Relaxed structures: ScIn3

Biaxial strain was applied to ScIn3 in the (111) plane. Positive strain is tensile. The atoms and the rest of the lattice relaxed, so that the only stress is the imposed one.

ScIn3 (Pm-3m), relaxed in r2SCAN (VASP):
{"group": "Pm-3m", "cell": {"a": 4.497}, "sites": [["In", "3c", 0, 0.5, 0.5], ["Sc", "1a", 0, 0, 0]]}

ScIn3 (Pm-3m), -0.5% biaxial strain in the (111) plane, relaxed in r2SCAN (VASP):
{"group": "R-3m", "cell": {"a": 6.328, "c": 7.821}, "sites": [["In", "9e", 0, 0.5, 0], ["Sc", "3a", 0, 0, 0]]}

ScIn3 (Pm-3m), -0.5% biaxial strain in the (111) plane, relaxed in PBEsol (VASP):
{"group": "R-3m", "cell": {"a": 6.269, "c": 7.748}, "sites": [["In", "9e", 0, 0.5, 0], ["Sc", "3a", 0, 0, 0]]}

ScIn3 (Pm-3m), -1% biaxial strain in the (111) plane, relaxed in r2SCAN (VASP):
{"group": "R-3m", "cell": {"a": 6.297, "c": 7.853}, "sites": [["In", "9e", 0, 0.5, 0], ["Sc", "3a", 0, 0, 0]]}

ScIn3 (Pm-3m), -1% biaxial strain in the (111) plane, relaxed in PBEsol (VASP):
{"group": "R-3m", "cell": {"a": 6.238, "c": 7.778}, "sites": [["In", "9e", 0, 0.5, 0], ["Sc", "3a", 0, 0, 0]]}

ScIn3 (Pm-3m), -1.5% biaxial strain in the (111) plane, relaxed in r2SCAN (VASP):
{"group": "R-3m", "cell": {"a": 6.265, "c": 7.887}, "sites": [["In", "9e", 0, 0.5, 0], ["Sc", "3a", 0, 0, 0]]}

ScIn3 (Pm-3m), -1.5% biaxial strain in the (111) plane, relaxed in PBEsol (VASP):
{"group": "R-3m", "cell": {"a": 6.206, "c": 7.809}, "sites": [["In", "9e", 0, 0.5, 0], ["Sc", "3a", 0, 0, 0]]}

ScIn3 (Pm-3m), -1.5% biaxial strain in the (111) plane, other dimensions held, relaxed in r2SCAN (VASP):
{"group": "R-3m", "cell": {"a": 6.265, "c": 7.79}, "sites": [["In", "9e", 0, 0.5, 0], ["Sc", "3a", 0, 0, 0]]}

ScIn3 (Pm-3m), -1.5% biaxial strain in the (111) plane, other dimensions held, relaxed in PBEsol (VASP):
{"group": "R-3m", "cell": {"a": 6.206, "c": 7.717}, "sites": [["In", "9e", 0, 0.5, 0], ["Sc", "3a", 0, 0, 0]]}
